Relaxed structures: InGa3Se3S

The amount of Cd in InGa3Se3S was varied, by putting it in place of one Ga atom (site 1 of 3) in cells of 72, 32 and 16 atoms. In each cell the atoms and the lattice relaxed.

Cd substituting for Ga (site 1 of 3) in InGa3Se3S (P3m1), 3.7% Cd, relaxed in PBE+D3(BJ):
{"group": "R3m", "cell": {"a": 11.421, "c": 47.428}, "sites": [["Cd", "3a", 0, 0, 0.8029], ["Ga", "3a", 0, 0, 0.0842], ["Ga", "3a", 0, 0, 0.1356], ["Ga", "3a", 0, 0, 0.4176], ["Ga", "3a", 0, 0, 0.4691], ["Ga", "3a", 0, 0, 0.749], ["Ga", "9b", 0.2219, 0.111, 0.9754], ["Ga", "9b", 0.222, 0.444, 0.309], ["Ga", "9b", 0.2221, 0.1111, 0.3087], ["Ga", "18c", 0.0002, 0.3367, 0.1359], ["Ga", "18c", 0.0017, 0.3337, 0.4175], ["In", "9b", 0.2221, 0.1111, 0.2534], ["In", "9b", 0.2222, 0.4443, 0.5867], ["In", "9b", 0.2222, 0.1111, 0.587], ["S", "9b", 0.1109, 0.2218, 0.3297], ["S", "9b", 0.1109, 0.5554, 0.3297], ["S", "9b", 0.1111, 0.5555, 0.6629], ["Se", "9b", 0.1106, 0.5553, 0.8904], ["Se", "9b", 0.1108, 0.2216, 0.5573], ["Se", "9b", 0.1111, 0.2221, 0.8904], ["Se", "9b", 0.2154, 0.4309, 0.4952], ["Se", "9b", 0.2208, 0.4416, 0.392], ["Se", "9b", 0.2217, 0.4434, 0.826], ["Se", "9b", 0.2219, 0.4438, 0.1597], ["Se", "9b", 0.2219, 0.4439, 0.7268], ["Se", "9b", 0.2221, 0.4442, 0.0599]]}

Cd substituting for Ga (site 1 of 3) in InGa3Se3S (P3m1), 8.33% Cd, spin-polarized, relaxed in PBE+D3(BJ):
{"group": "P3m1", "cell": {"a": 7.647, "c": 15.728}, "sites": [["Cd", "1a", 0, 0, 0.9282], ["Ga", "1a", 0, 0, 0.0907], ["Ga", "1b", "1/3", "2/3", 0.4068], ["Ga", "3d", 0.3326, 0.1663, 0.4069], ["Ga", "3d", 0.5016, 0.0031, 0.0793], ["Ga", "3d", 0.5045, 0.0091, 0.9226], ["In", "1b", "1/3", "2/3", 0.574], ["In", "3d", 0.3326, 0.1663, 0.5738], ["S", "1c", "2/3", "1/3", 0.3453], ["S", "3d", 0.1667, 0.3335, 0.3442], ["Se", "1b", "1/3", "2/3", 0.1501], ["Se", "1b", "1/3", "2/3", 0.8571], ["Se", "1c", "2/3", "1/3", 0.6618], ["Se", "3d", 0.1667, 0.3334, 0.663], ["Se", "3d", 0.3397, 0.1699, 0.157], ["Se", "3d", 0.3452, 0.1726, 0.8486]]}

Cd substituting for Ga (site 1 of 3) in InGa3Se3S (P3m1), 16.7% Cd, spin-polarized, relaxed in PBE+D3(BJ):
16
Lattice="3.3009 0 1.9058 -3.3009 0 1.9058 0 -31.7305 0" pbc="T T T"
Se 0 -29.418 0
In 0 -24.971 0
Ga 0 -22.347 0
Se 0 -18.416 0
Se 0 -13.239 0
In 0 -9.083 0
Ga 0 -6.456 0
Se 0 -2.441 0
Ga -1.1 -30.573 1.906
Se 1.1 -26.38 1.906
S 1.1 -21.364 1.906
Ga -1.1 -17.248 1.906
Cd -1.1 -14.662 1.906
Se 1.1 -10.497 1.906
S 1.1 -5.462 1.906
Ga -1.1 -1.289 1.906
